Relaxed structures: Ni8Zn

A uniaxial stress strained Ni8Zn along [110]. Positive strain is tensile. Indices refer to the conventional cell of the ordered crystal (I4/mmm). On the cubic axes of the simpler crystal in which Zn and Ni aren't told apart, [110] is of the type <100>. The atoms and the rest of the lattice relaxed, so that the only stress is the imposed one.

Ni8Zn (I4/mmm), spin-polarized, relaxed in PBEsol:
{"group": "I4/mmm", "cell": {"a": 7.395, "c": 3.487}, "sites": [["Ni", "8h", 0.169, 0.169, 0.5], ["Ni", "8i", 0, 0.3355, 0], ["Zn", "2a", 0, 0, 0]]}

Ni8Zn (I4/mmm), -2% uniaxial strain along [110], spin-polarized, relaxed in PBEsol:
{"group": "Fmmm", "cell": {"a": 3.514, "b": 10.25, "c": 10.544}, "sites": [["Ni", "8h", 0, 0.1688, 0.5], ["Ni", "8i", 0, 0, 0.3309], ["Ni", "16m", 0, 0.1677, 0.1677], ["Zn", "4a", 0, 0, 0]]}

Ni8Zn (I4/mmm), -1% uniaxial strain along [110], spin-polarized, relaxed in PBEsol:
{"group": "Fmmm", "cell": {"a": 3.5, "b": 10.354, "c": 10.5}, "sites": [["Ni", "8h", 0, 0.1689, 0.5], ["Ni", "8i", 0, 0, 0.3309], ["Ni", "16m", 0, 0.1677, 0.1677], ["Zn", "4a", 0, 0, 0]]}

Ni8Zn (I4/mmm), +1% uniaxial strain along [110], spin-polarized, relaxed in PBEsol:
{"group": "Fmmm", "cell": {"a": 3.474, "b": 10.419, "c": 10.563}, "sites": [["Ni", "8h", 0, 0.169, 0.5], ["Ni", "8i", 0, 0, 0.3308], ["Ni", "16m", 0, 0.1678, 0.1678], ["Zn", "4a", 0, 0, 0]]}

Ni8Zn (I4/mmm), +2% uniaxial strain along [110], spin-polarized, relaxed in PBEsol:
{"group": "Fmmm", "cell": {"a": 3.462, "b": 10.381, "c": 10.668}, "sites": [["Ni", "8h", 0, 0.169, 0.5], ["Ni", "8i", 0, 0, 0.3307], ["Ni", "16m", 0, 0.1677, 0.1678], ["Zn", "4a", 0, 0, 0]]}

Ni8Zn (I4/mmm), +2% uniaxial strain along [110], other dimensions held, spin-polarized, relaxed in PBEsol:
{"group": "Fmmm", "cell": {"a": 3.487, "b": 10.459, "c": 10.668}, "sites": [["Ni", "8h", 0, 0.1691, 0.5], ["Ni", "8i", 0, 0, 0.3307], ["Ni", "16m", 0, 0.1678, 0.1679], ["Zn", "4a", 0, 0, 0]]}
